Relaxed structures: VCo2NiSi2

Films of VCo2NiSi2 with (100) faces were cut to different thicknesses. Each has the bulk's composition, and bare surfaces. Indices refer to the conventional cell of the ordered crystal (Pmn21). The in-plane lattice was held at the bulk's, and all atoms relaxed.

The (100) surface of VCo2NiSi2 (Pmn21), 3.6 Å film, relaxed in PBE (GPAW):
12
Lattice="5.6709 0 0 0 6.8385 0 0 0 14.8144" pbc="T T F"
Si 2.416 6.161 6.057
Co 4.696 5.889 6.497
V 1.893 1.693 6.591
Si 0.288 3.972 6.648
Co 2.653 3.966 6.678
Ni 4.484 2.254 6.878
Ni 1.186 5.673 7.936
Co 3.018 0.546 8.137
Si 5.383 0.553 8.166
V 3.778 5.112 8.223
Co 0.975 2.47 8.318
Si 3.255 2.742 8.757

The (100) surface of VCo2NiSi2 (Pmn21), 5.4 Å film, relaxed in PBE (GPAW):
18
Lattice="5.6709 0 0 0 6.8385 0 0 0 16.6288" pbc="T T F"
Si 0.251 4.101 6.274
Si 2.507 6.101 6.369
Co 2.534 3.816 6.49
Co 4.84 6.102 6.501
V 1.512 1.507 6.728
Ni 4.658 2.177 6.778
Co 3.17 0.409 8.314
Si 5.442 0.614 8.314
Si 3.053 2.672 8.314
Co 0.754 3.149 8.314
V 4.222 4.914 8.314
Ni 1.205 5.6 8.314
V 1.512 1.507 9.901
Ni 4.658 2.177 9.85
Co 2.534 3.816 10.139
Co 4.84 6.102 10.127
Si 2.507 6.101 10.26
Si 0.251 4.101 10.355

The (100) surface of VCo2NiSi2 (Pmn21), 7.3 Å film, relaxed in PBE (GPAW) (doubtful):
24
Lattice="5.6709 0 0 0 6.8385 0 0 0 18.4431" pbc="T T F"
Si 2.294 6.096 6.164
Si 0.297 4.065 6.324
Co 4.627 5.88 6.504
V 1.668 1.595 6.689
Co 2.533 3.893 6.699
Ni 4.485 2.325 6.794
Co 3.16 0.384 8.063
Si 5.409 0.763 8.113
Ni 1.065 5.669 8.186
V 4.319 4.733 8.305
Co 0.673 3.036 8.404
Si 2.988 2.592 8.559
Si 2.683 6.012 9.884
Co 4.998 6.455 10.04
V 1.352 1.313 10.138
Ni 4.605 2.249 10.257
Si 0.262 4.182 10.33
Co 2.511 3.803 10.38
Ni 1.186 5.745 11.65
Co 3.137 0.474 11.744
V 4.003 5.014 11.754
Co 1.044 2.461 11.939
Si 5.374 0.646 12.119
Si 3.377 2.677 12.279
